Relaxed structures: Ag5Pb2O6

One point defect at a time was put into Ag5Pb2O6: Ag vacancy (3-fold site); Ag vacancy (6-fold site). The perfect cell has 26 atoms. Its lattice was held, and the atoms relaxed.

Ag5Pb2O6 (P-31m), relaxed in r2SCAN (VASP):
{"group": "P-31m", "cell": {"a": 5.959, "c": 6.466}, "sites": [["Ag", "2e", 0, 0, 0.2253], ["Ag", "3f", 0, 0.5, 0], ["O", "6k", 0, 0.3776, 0.3079], ["Pb", "2d", "1/3", "2/3", 0.5]]}

A neutral Ag vacancy (3-fold site) in Ag5Pb2O6 (P-31m), 26-atom cell, relaxed in r2SCAN (VASP):
{"group": "P31m", "cell": {"a": 5.959, "c": 12.931}, "sites": [["Ag", "1a", 0, 0, 0.381], ["Ag", "1a", 0, 0, 0.6086], ["Ag", "1a", 0, 0, 0.8832], ["Ag", "3c", 0, 0.495, 0.4998], ["Ag", "3c", 0, 0.5017, 0.0023], ["O", "3c", 0, 0.3775, 0.6551], ["O", "3c", 0, 0.3908, 0.1558], ["O", "3c", 0, 0.6197, 0.3471], ["O", "3c", 0, 0.6202, 0.8467], ["Pb", "2b", "1/3", "2/3", 0.247], ["Pb", "2b", "1/3", "2/3", 0.7513]]}

A neutral Ag vacancy (3-fold site) in Ag5Pb2O6 (P-31m), 26-atom cell, relaxed in PBEsol (VASP):
{"group": "P31m", "cell": {"a": 5.915, "c": 12.849}, "sites": [["Ag", "1a", 0, 0, 0.3855], ["Ag", "1a", 0, 0, 0.6069], ["Ag", "1a", 0, 0, 0.8912], ["Ag", "3c", 0, 0.4961, 0.4995], ["Ag", "3c", 0, 0.4999, 0.0015], ["O", "3c", 0, 0.3747, 0.6534], ["O", "3c", 0, 0.3874, 0.1538], ["O", "3c", 0, 0.6238, 0.3477], ["O", "3c", 0, 0.6246, 0.8479], ["Pb", "2b", "1/3", "2/3", 0.2464], ["Pb", "2b", "1/3", "2/3", 0.7511]]}

A neutral Ag vacancy (6-fold site) in Ag5Pb2O6 (P-31m), 26-atom cell, relaxed in r2SCAN (VASP):
{"group": "C2/m", "cell": {"a": 5.959, "b": 10.32, "c": 12.931, "beta": 90.0}, "sites": [["Ag", "2d", 0, 0.5, 0.5], ["Ag", "4e", 0.25, 0.25, 0], ["Ag", "4f", 0.25, 0.25, 0.5], ["Ag", "4i", 0.0059, 0, 0.3849], ["Ag", "4i", 0.0116, 0, 0.114], ["O", "4i", 0.1266, 0.5, 0.3472], ["O", "4i", 0.1282, 0.5, 0.8397], ["O", "8j", 0.188, 0.1878, 0.8465], ["O", "8j", 0.1886, 0.1921, 0.3447], ["Pb", "8j", 0.0008, 0.3358, 0.7529]]}

A neutral Ag vacancy (6-fold site) in Ag5Pb2O6 (P-31m), 26-atom cell, relaxed in PBEsol (VASP):
{"group": "C2/m", "cell": {"a": 5.915, "b": 10.245, "c": 12.849, "beta": 90.0}, "sites": [["Ag", "2d", 0, 0.5, 0.5], ["Ag", "4e", 0.25, 0.25, 0], ["Ag", "4f", 0.25, 0.25, 0.5], ["Ag", "4i", 0.0072, 0, 0.6119], ["Ag", "4i", 0.0147, 0, 0.8879], ["O", "4i", 0.1298, 0.5, 0.1591], ["O", "4i", 0.1308, 0.5, 0.6515], ["O", "8j", 0.1856, 0.1857, 0.1518], ["O", "8j", 0.1879, 0.1905, 0.6541], ["Pb", "8j", 0.0001, 0.3357, 0.2471]]}
